Relaxed structures: Ti3VCN3

In Ti3VCN3, one N atom in 12 (site 2 of 3) was replaced by B, O or P. All runs used one cell of 32 atoms, in which the atoms and the lattice relaxed.

Ti3VCN3 (R3m), relaxed in r2SCAN:
{"group": "R3m", "cell": {"a": 2.981, "c": 29.236}, "sites": [["C", "3a", 0, 0, 0.1269], ["N", "3a", 0, 0, 0.3746], ["N", "3a", 0, 0, 0.6243], ["N", "3a", 0, 0, 0.8749], ["Ti", "3a", 0, 0, 0.2492], ["Ti", "3a", 0, 0, 0.7521], ["Ti", "3a", 0, 0, 0.9991], ["V", "3a", 0, 0, 0.4989]]}

B substituting for N (site 2 of 3) in Ti3VCN3 (R3m), 1 in 12, relaxed in r2SCAN:
{"group": "R3m", "cell": {"a": 5.981, "c": 29.296}, "sites": [["B", "3a", 0, 0, 0.8728], ["C", "3a", 0, 0, 0.1262], ["C", "9b", 0.0008, 0.5004, 0.1268], ["N", "3a", 0, 0, 0.3746], ["N", "3a", 0, 0, 0.6255], ["N", "9b", 0.0001, 0.5, 0.3747], ["N", "9b", 0.0003, 0.5002, 0.8749], ["N", "9b", 0.1672, 0.3344, 0.9579], ["Ti", "3a", 0, 0, 0.2498], ["Ti", "3a", 0, 0, 0.7523], ["Ti", "3a", 0, 0, 0.9992], ["Ti", "9b", 0.0013, 0.5006, 0.9996], ["Ti", "9b", 0.0016, 0.5008, 0.2488], ["Ti", "9b", 0.1671, 0.3343, 0.0852], ["V", "3a", 0, 0, 0.4981], ["V", "9b", 0.1674, 0.3349, 0.8326]]}

B substituting for N (site 2 of 3) in Ti3VCN3 (R3m), 1 in 12, relaxed in PBEsol:
{"group": "R3m", "cell": {"a": 5.939, "c": 29.094}, "sites": [["B", "3a", 0, 0, 0.8726], ["C", "3a", 0, 0, 0.1261], ["C", "9b", 0.0005, 0.5002, 0.127], ["N", "3a", 0, 0, 0.3748], ["N", "3a", 0, 0, 0.6255], ["N", "9b", 0.0003, 0.5001, 0.3749], ["N", "9b", 0.0004, 0.5002, 0.8746], ["N", "9b", 0.167, 0.3339, 0.9578], ["Ti", "3a", 0, 0, 0.2497], ["Ti", "3a", 0, 0, 0.7521], ["Ti", "3a", 0, 0, 0.9992], ["Ti", "9b", 0.0009, 0.5005, 0.9996], ["Ti", "9b", 0.0035, 0.5018, 0.2492], ["Ti", "9b", 0.1671, 0.3343, 0.0848], ["V", "3a", 0, 0, 0.4986], ["V", "9b", 0.1694, 0.3387, 0.8327]]}

O substituting for N (site 2 of 3) in Ti3VCN3 (R3m), 1 in 12, relaxed in r2SCAN:
{"group": "R3m", "cell": {"a": 5.966, "c": 29.332}, "sites": [["C", "3a", 0, 0, 0.8762], ["C", "9b", 0.0016, 0.5008, 0.8723], ["N", "3a", 0, 0, 0.3752], ["N", "3a", 0, 0, 0.6254], ["N", "9b", 0.1672, 0.3344, 0.9589], ["N", "9b", 0.1673, 0.3346, 0.4582], ["N", "9b", 0.1675, 0.335, 0.7091], ["O", "3a", 0, 0, 0.1234], ["Ti", "3a", 0, 0, 0.0011], ["Ti", "3a", 0, 0, 0.2466], ["Ti", "3a", 0, 0, 0.7504], ["Ti", "9b", 0.0018, 0.5009, 0.0011], ["Ti", "9b", 0.1669, 0.3339, 0.582], ["Ti", "9b", 0.1714, 0.3429, 0.0829], ["V", "3a", 0, 0, 0.5019], ["V", "9b", 0.0285, 0.5143, 0.5022]]}

O substituting for N (site 2 of 3) in Ti3VCN3 (R3m), 1 in 12, relaxed in PBEsol:
{"group": "R3m", "cell": {"a": 5.926, "c": 29.107}, "sites": [["C", "3a", 0, 0, 0.1242], ["C", "9b", 0.1675, 0.3351, 0.4611], ["N", "3a", 0, 0, 0.3747], ["N", "3a", 0, 0, 0.6249], ["N", "9b", 0.0009, 0.5005, 0.8748], ["N", "9b", 0.0011, 0.5006, 0.3747], ["N", "9b", 0.0017, 0.5008, 0.6241], ["O", "3a", 0, 0, 0.8761], ["Ti", "3a", 0, 0, 0.2495], ["Ti", "3a", 0, 0, 0.7529], ["Ti", "3a", 0, 0, 0.9989], ["Ti", "9b", 0.0004, 0.5002, 0.7512], ["Ti", "9b", 0.0097, 0.5049, 0.2505], ["Ti", "9b", 0.1673, 0.3345, 0.3323], ["V", "3a", 0, 0, 0.4987], ["V", "9b", 0.1796, 0.3592, 0.8314]]}

P substituting for N (site 2 of 3) in Ti3VCN3 (R3m), 1 in 12, relaxed in r2SCAN:
{"group": "R3m", "cell": {"a": 6.034, "c": 29.592}, "sites": [["C", "3a", 0, 0, 0.8797], ["C", "9b", 0.1685, 0.337, 0.2064], ["N", "3a", 0, 0, 0.3731], ["N", "3a", 0, 0, 0.6256], ["N", "9b", 0.0003, 0.5001, 0.3744], ["N", "9b", 0.1677, 0.3354, 0.9587], ["N", "9b", 0.1681, 0.3363, 0.4579], ["P", "3a", 0, 0, 0.131], ["Ti", "3a", 0, 0, 0.0005], ["Ti", "3a", 0, 0, 0.2466], ["Ti", "3a", 0, 0, 0.7495], ["Ti", "9b", 0.0009, 0.5004, 0.0001], ["Ti", "9b", 0.1673, 0.3345, 0.5824], ["Ti", "9b", 0.1739, 0.3478, 0.081], ["V", "3a", 0, 0, 0.5033], ["V", "9b", 0.0464, 0.5232, 0.5026]]}

P substituting for N (site 2 of 3) in Ti3VCN3 (R3m), 1 in 12, relaxed in PBEsol:
{"group": "R3m", "cell": {"a": 5.994, "c": 29.352}, "sites": [["C", "3a", 0, 0, 0.8796], ["C", "9b", 0.1677, 0.3355, 0.2061], ["N", "3a", 0, 0, 0.373], ["N", "3a", 0, 0, 0.6254], ["N", "9b", 0.0001, 0.5, 0.3746], ["N", "9b", 0.1677, 0.3355, 0.9585], ["N", "9b", 0.1679, 0.3359, 0.4583], ["P", "3a", 0, 0, 0.1312], ["Ti", "3a", 0, 0, 0.0005], ["Ti", "3a", 0, 0, 0.2471], ["Ti", "3a", 0, 0, 0.7497], ["Ti", "9b", 0.0008, 0.5004, 0.0001], ["Ti", "9b", 0.167, 0.334, 0.5825], ["Ti", "9b", 0.1742, 0.3484, 0.0808], ["V", "3a", 0, 0, 0.5025], ["V", "9b", 0.0449, 0.5224, 0.5027]]}
